Relaxed structures: InGaSb2

The amount of Se in InGaSb2 was varied, by putting it in place of one Sb atom (site 1 of 6) in cells of 36, 24 and 12 atoms. In each cell the atoms and the lattice relaxed.

InGaSb2 (C2), relaxed in r2SCAN+rVV10:
{"group": "C2", "cell": {"a": 14.076, "b": 6.299, "c": 8.947, "beta": 108.24}, "sites": [["Ga", "2b", 0, 0.9972, 0.5], ["Ga", "4c", 0.1681, 0.4985, 0.3434], ["In", "2a", 0, 0.0012, 0], ["In", "4c", 0.1658, 0.5004, 0.8254], ["Sb", "4c", 0.008, 0.7497, 0.2652], ["Sb", "4c", 0.1655, 0.2326, 0.5737], ["Sb", "4c", 0.1677, 0.2697, 0.0946]]}

Se substituting for Sb (site 1 of 6) in InGaSb2 (C2), 5.56% Se, relaxed in PBEsol:
36
Lattice="4.2345 -3.1419 8.4836 -2.7979 6.3279 8.4874 -7.052 -9.4845 -0.0246" pbc="T T T"
In -0.021 0.008 0.029
In -2.787 -3.126 1.478
Se -0.635 -1.574 2.257
Ga -5.624 -6.299 2.887
Sb -3.503 -4.826 3.61
Ga -1.377 -0.027 4.201
Sb -6.3 -8.028 4.815
Ga -4.2 -9.496 5.578
Ga -4.231 -3.16 5.554
Sb -2.177 -7.896 6.23
Sb -2.168 -1.599 6.185
In -7.013 -6.326 6.948
In 0.021 -3.156 6.985
Sb -4.887 -4.638 7.659
Sb 2.101 -1.442 7.721
Sb -4.896 1.72 7.678
In -2.795 0.012 8.432
In -2.775 -6.307 8.49
Sb -0.687 -4.587 9.291
Sb -7.758 -1.482 9.303
Sb -0.742 1.738 9.262
In -5.616 -3.169 9.936
In 1.394 0.069 9.986
Sb -3.453 -7.875 10.746
Sb -3.441 -1.57 10.693
Ga -1.414 -3.146 11.396
Ga -1.427 3.184 11.383
Sb -6.37 -4.822 12.082
Sb 0.714 -1.686 12.071
Ga -4.244 -6.308 12.739
Ga -4.205 -0.022 12.704
Sb -2.098 1.482 13.331
Sb -2.11 -4.82 13.352
Ga 0.04 0.008 14.028
Sb 2.054 1.585 14.756
In -2.796 -3.141 15.506

Se substituting for Sb (site 1 of 6) in InGaSb2 (C2), 8.33% Se, relaxed in PBEsol:
24
Lattice="-7.0526 -3.1279 -0.0205 4.2736 -3.1667 8.4696 -2.8282 6.3269 8.4568" pbc="T T T"
In -7.042 -3.129 0.008
Sb -4.935 -1.452 0.839
Se -0.602 -1.577 2.248
Ga -5.673 0.025 2.912
Sb -3.539 1.468 3.589
Ga -1.398 -0.034 4.19
Sb -6.318 -1.697 4.839
Ga -4.215 -3.174 5.578
Sb -2.157 -1.609 6.191
In -7.034 0.047 6.945
In 0.028 -3.174 6.99
Sb -4.893 1.738 7.634
Sb 2.147 -1.492 7.725
In -2.811 0.016 8.417
Sb -0.734 1.72 9.238
In -5.594 3.215 9.925
In 1.399 0.042 9.96
Sb -3.431 -1.558 10.692
Ga -1.418 3.203 11.323
Sb -6.339 1.528 12.058
Ga -4.218 0.021 12.676
Sb -2.087 1.51 13.285
Ga 0.046 0.022 13.98
Sb 2.084 1.57 14.701

Se substituting for Sb (site 1 of 6) in InGaSb2 (C2), 16.7% Se, relaxed in PBEsol:
12
Lattice="0.0247 -6.2768 0.0286 -7.0392 3.166 -0.024 2.7991 0.0274 -8.5087" pbc="T T T"
In 2.788 -0.019 -8.481
Sb -2.149 -1.393 -7.688
In 0.019 -3.042 -7.005
Se -4.861 1.625 -6.246
Ga -2.87 0.079 -5.6
Sb -0.682 -4.769 -4.889
Ga 1.391 -0.03 -4.279
Sb -3.492 -1.658 -3.662
Ga -1.39 -3.145 -2.903
Sb 0.647 -1.584 -2.261
In -4.216 0.004 -1.495
Sb -2.051 -4.582 -0.76

Se substituting for Sb (site 1 of 6) in InGaSb2 (C2), 16.7% Se, relaxed in r2SCAN+rVV10:
12
Lattice="0.0264 -6.2655 0.0527 -7.0127 3.1624 -0.0347 2.7901 0.0592 -8.5383" pbc="T T T"
In 2.764 -0.002 -8.508
Sb -2.143 -1.356 -7.713
In 0.014 -3.015 -7.015
Se -4.838 1.647 -6.262
Ga -2.86 0.091 -5.611
Sb -0.673 -4.744 -4.889
Ga 1.385 -0.021 -4.286
Sb -3.475 -1.638 -3.672
Ga -1.381 -3.124 -2.905
Sb 0.651 -1.561 -2.271
In -4.198 0.014 -1.494
Sb -2.029 -4.554 -0.756
